GePb4C (Cm)

GePb4C was modelled from GeSi4C (Cm; itself made from Si by substitution) by replacing Si by Pb.

We optimised the atoms and lattice with plane-wave PBEsol in VASP, keeping the symmetry. For comparison we relaxed it with the machine-learned potential PET-MAD-S 1.6.

Computing times, on virtual CPUs of a shared server
Method | k-points | One run
PBEsol (VASP) | 9×7×9 | 2.9 min on 6 CPUs
MS2 (VASP) | 9×7×9 | 5.8 min on 4 CPUs
PET-MAD-S 1.6 | n/a | under 1 s on 1 CPU
One run is the wall time to compute the 6-atom cell from scratch, at fixed geometry with those k-points, plus any analysis of its bands, orbitals and charges, which differs between methods.

An atom moved by 1.0 Å as the cell relaxed, so its bonds may not be those that it was built with. The cell's proportions changed by 62% as it relaxed. A machine-learned potential finds that this structure, once disturbed, distorts and gains at least 43 meV per atom. The density of states is a broadened average over interpolated bands, and can be 20% or more from the value at the Fermi level itself. The formation energy's elemental references include diamond-cubic C.

The crystal is monoclinic (Cm). Its primitive cell in POSCAR format:
GePb4C
1.0
0 3.5251 0
-3.4223 0 7.4775
3.6158 -1.7625 6.3303
C Pb Ge
1 4 1
Direct
0.1789 0.5186 0.3578
0.5075 0.2476 0.0151
0.0041 0.5867 0.0082
0.7275 0.6408 0.455
0.7717 0.0102 0.5435
0.3102 0.2462 0.6205

Formation energy (eV/atom): PBEsol gives 0.607, PET-MAD-S 1.6 gives 0.585
Volume per atom (Å³): PBEsol gives 28.61, PET-MAD-S 1.6 gives 29.05
Density of states at E_F (states/eV per atom): PBEsol gives 0.35

It has no band gap in PBEsol.

At 0 K, PET-MAD-S 1.6 finds a vibration that is very soft or unstable. In PBEsol it is unstable against its elements.